Ca3SnI8 (P3m1)

This crystal was modelled from Pb3SnI8 (P3m1; itself made from PbI2 by substitution) by replacing Pb by Ca.

The geometry is from rev-vdW-DF2 (VASP, 520 eV cutoff) under symmetry constraints. Single-point runs followed with the hybrid HSE06@PBE (GPAW) and r2SCAN (VASP).

Computing times, on virtual CPUs of a shared server
Method | k-points | One run
rev-vdW-DF2 (VASP) | 7×7×1 | not given
r2SCAN (VASP) | 7×7×1 | not given
HSE06@PBE (GPAW) | 4×4×1 | 6 min on 4 CPUs
One run is the wall time to compute the 12-atom cell from scratch, at fixed geometry with those k-points, plus any analysis of its bands, orbitals and charges, which differs between methods.

The HSE06@PBE k-mesh misses a band edge, which was reached by a step of 0.15 eV along the rev-vdW-DF2 bands. Spin-orbit coupling is left out of the properties listed below, though the crystal holds I. The formation energy's elemental references include the I2 molecule. In rev-vdW-DF2, the valence edge lies off the points of symmetry and was only roughly located, which at times puts the hole mass 10% or more off.

The crystal is trigonal (P3m1). Its primitive cell in extended XYZ format, in Å:
12
Lattice="4.4685 0 0 -2.2343 3.8698 0 0 0 27.9382" pbc="T T T"
Sn 0 2.58 20.958
I 0 2.58 5.214
I 0 0 22.849
I 0 0 1.801
I 2.234 1.29 26.187
I 2.234 1.29 19.068
I 0 0 8.765
I 0 2.58 12.158
I 0 0 15.71
Ca 0 2.58 0.025
Ca 2.234 1.29 6.99
Ca 2.234 1.29 13.934

Ca has 6 I at 3.13 Å; Sn has 6 I at 3.20 Å.

Band gap (eV): rev-vdW-DF2 gives 2.07, HSE06@PBE gives 2.73, r2SCAN gives 2.41
Formation energy (eV/atom): rev-vdW-DF2 gives −1.681
Volume per atom (Å³): rev-vdW-DF2 gives 40.26
Harmonic-mean electron mass (m_e): rev-vdW-DF2 gives 0.408, r2SCAN gives 0.435
Harmonic-mean hole mass (m_e): rev-vdW-DF2 gives 2.41, r2SCAN gives 2.32

In rev-vdW-DF2 the gap is indirect; the valence edge is mainly I p and Sn s; the conduction edge is mainly Sn p.